Relaxed structures: ThPbI5Br

In ThPbI5Br, one Th atom in 4 was replaced by Y, La or Ta. All runs used one cell of 32 atoms, in which the atoms and the lattice relaxed.

ThPbI5Br (Cc), relaxed in HSE06:
{"group": "Cc", "cell": {"a": 7.714, "b": 13.436, "c": 14.142, "beta": 91.13}, "sites": [["Br", "4a", 0.1554, 0.4823, 0.8684], ["I", "4a", 0.1744, 0.1708, 0.8731], ["I", "4a", 0.1753, 0.1724, 0.3727], ["I", "4a", 0.3218, 0.3287, 0.6264], ["I", "4a", 0.3283, 0.3263, 0.1293], ["I", "4a", 0.3441, 0, 0.125], ["Pb", "4a", 0.4974, 0.4988, 0.0013], ["Th", "4a", 0.0032, 0.3354, 0.7537]]}

Ta substituting for Th in ThPbI5Br (Cc), 1 in 4, spin-polarized, relaxed in HSE06:
32
Lattice="3.8513 6.6002 -0.0668 -3.8596 6.6047 -0.0507 -0.06 -0.2487 27.9799" pbc="T T T"
Pb 3.783 6.593 0.219
I 1.222 2.475 1.799
I -2.315 4.267 1.942
I 1.034 6.434 1.882
Ta 0.016 4.371 3.496
Br 2.028 4.315 4.956
I -1.081 6.49 4.987
I -1.237 2.414 5.072
Pb -3.769 6.586 6.721
I -2.514 8.799 8.487
I -2.555 4.262 8.626
I 1.224 6.544 8.572
Th 0.005 8.731 10.345
Br -1.179 10.7 11.95
I -1.298 2.181 12.103
I -1.186 6.49 12.062
Pb -0.028 13.029 13.825
I -2.554 8.722 15.627
I 1.15 6.435 15.668
I -2.545 4.164 15.756
Th 0.001 4.252 17.504
Br 2.29 4.255 19.113
I -1.375 2.12 19.223
I -1.256 6.484 19.185
Pb 3.774 6.385 21.007
I 1.249 2.075 22.812
I 1.102 6.375 22.822
I 1.249 10.679 22.762
Th -0.108 8.602 24.585
Br -1.195 10.621 26.18
I -1.309 6.388 26.315
I 2.464 8.587 26.274

Ta substituting for Th in ThPbI5Br (Cc), 1 in 4, spin-polarized, relaxed in PBEsol:
32
Lattice="3.737 6.437 -0.0873 -3.744 6.4409 -0.0499 -0.137 -0.2893 27.4388" pbc="T T T"
Pb 3.711 6.416 0.155
I 1.281 2.385 1.823
I -2.277 4.109 1.849
I 1.033 6.323 1.883
Ta 0.002 4.263 3.422
Br 2.034 4.149 4.909
I -1.059 6.351 4.899
I -1.286 2.351 4.955
Pb -0.053 12.762 6.444
I 1.202 2.148 8.342
I -2.452 4.138 8.425
I 1.096 6.283 8.379
Th -0.07 8.504 10.109
Br -1.298 10.441 11.711
I -1.143 6.244 11.841
I -1.257 2.174 11.857
Pb -0.092 12.669 13.485
I -2.455 8.47 15.302
I 1.177 10.418 15.339
I 1.052 6.321 15.361
Th -0.043 4.113 17.152
Br 2.245 4.037 18.758
I -1.238 6.368 18.811
I 2.259 8.495 18.792
Pb 3.591 6.178 20.538
I 1.114 2.047 22.355
I -2.508 3.985 22.405
I 0.986 6.136 22.367
Th -0.157 8.376 24.101
Br -1.324 10.336 25.711
I -1.324 1.999 25.827
I -1.239 6.134 25.849

Ta substituting for Th in ThPbI5Br (Cc), 1 in 4, spin-polarized, relaxed in r2SCAN:
32
Lattice="3.8161 6.5566 -0.0819 -3.8168 6.5566 -0.0551 -0.0985 -0.2881 28.0068" pbc="T T T"
Pb 3.761 6.537 0.171
I 1.251 2.432 1.823
I -2.314 4.219 1.932
I 1.045 6.411 1.892
Ta 0.017 4.34 3.493
Br 2.045 4.259 4.969
I -1.066 6.462 4.996
I -1.259 2.394 5.078
Pb -3.78 6.494 6.69
I 1.279 2.173 8.535
I -2.522 4.229 8.63
I 1.187 6.444 8.57
Th -0.023 8.658 10.335
Br -1.241 10.623 11.951
I -1.277 2.179 12.113
I -1.162 6.396 12.079
Pb -0.051 12.905 13.789
I -2.515 8.626 15.626
I 1.125 6.397 15.682
I 1.245 10.647 15.681
Th -0.018 4.193 17.51
Br 2.286 4.158 19.132
I -1.252 6.45 19.198
I 2.387 8.644 19.171
Pb 3.699 6.3 20.982
I 1.183 2.05 22.821
I 1.06 6.27 22.834
I 1.236 10.6 22.776
Th -0.133 8.518 24.593
Br -1.269 10.523 26.206
I -1.284 6.276 26.347
I -1.363 1.982 26.362
